Hexagonal Nd3Fe4Ni9B2 from first principles

The starting structure is that of Er3Ni13B2 (Cmmm), with Er replaced by Nd, and the Ni on one of its sites replaced by Fe.

VASP relaxed the atoms and the lattice in PBE, with PBE PAW potentials (B, Fe_pv, Ni_pv, Nd_3), a 520 eV cutoff, Gaussian smearing of 0.1 eV and 6×6×3 k-points along the computed cell's own vectors. The spins are collinear and spin–orbit coupling is left out, so no moment has an orbital part. An atom's moment is the part within a sphere round it, so the atoms' moments needn't add up to the cell's. In a test, such moments on V to Ni lay typically 0.2 to 0.4 μB from measured ordered moments. In a test, a search of spin orders like the one below ended with antiparallel spins for three in four known antiferromagnets, and with parallel ones for seven in eight ferromagnets.

Computing times, on virtual CPUs of a shared Intel Xeon server
Method | k-points | Work | Runs | Total CPU time
PBE (VASP) | 6×6×3 | 1 cell of 18 atoms, relaxed | 4 | 1.9 h
A total includes any relaxation, mostly from another method's geometry, and further runs for band edges, spin states, other properties or references, whose cells and meshes can differ.

The 4f electrons of Nd are frozen in the core, as in Nd³⁺, so no computed moment includes theirs. By Hund's rules the free ion has 3.27 μB, from spin and orbit together, and a crystal's field can lower that. The PBE formation energy is against the pure elements, each relaxed by the same method, and has no fitted corrections. In a test on known compounds, such values lay typically 0.05 eV per atom from measured enthalpies, and over 0.18 in one case of ten. It doesn't show whether the crystal is stable against other compounds.

Property | Method and value
Net spin moment of the 18-atom cell, without the 4f electrons of Nd | PBE gives 12.26 μB
Formation energy | PBE gives −0.265 eV/atom
Volume | PBE gives 13.60 Å³ per atom

In PBE the state given has parallel spins, and no gap or one of under 0.1 eV. Its spins started with sizes of 3 μB on Fe and 1.5 μB on Ni. The crystal was first relaxed from a start with parallel spins, and two other patterns of signs were then tried at that geometry. The first state is the one given. The nearest other had antiparallel spins that don't cancel, with a net moment of 6.22 μB for this cell, and lay 49 meV per atom of Fe or Ni above it. An order that wasn't tried may lie lower. The relaxation kept the symmetry of the atoms and their starting spins. Any distortions of under 0.02 Å were then averaged out. The crystal started in the space group Cmmm and ended in P6/mmm.

The crystal is hexagonal (P6/mmm). Its 18-atom cell in JSON:
{"lattice_angstrom": [[2.5466, -4.4109, 0.0], [2.5466, 4.4109, 0.0], [0.0, 0.0, 10.8946]], "species": ["B", "B", "Fe", "Fe", "Fe", "Fe", "Ni", "Ni", "Ni", "Ni", "Ni", "Ni", "Ni", "Ni", "Ni", "Nd", "Nd", "Nd"], "fractional": [[0.1667, 0.8333, 0.0], [0.8333, 0.1667, 0.0], [0.1667, 0.8333, 0.6808], [0.8333, 0.1667, 0.6808], [0.8333, 0.1667, 0.3192], [0.1667, 0.8333, 0.3192], [0.0, 0.0, 0.5], [0.0, 0.5, 0.5], [0.5, 0.0, 0.5], [0.0, 0.0, 0.8688], [0.0, 0.5, 0.8688], [0.5, 0.0, 0.8688], [0.0, 0.0, 0.1312], [0.0, 0.5, 0.1312], [0.5, 0.0, 0.1312], [0.5, 0.5, 0.0], [0.5, 0.5, 0.6718], [0.5, 0.5, 0.3282]]}

Spin moments in μB, without the 4f electrons of Nd, in the same order of atoms:
PBE: 0.00 0.00 2.67 2.67 2.67 2.67 0.57 0.57 0.57 0.15 0.15 0.15 0.15 0.15 0.15 −0.06 −0.16 −0.16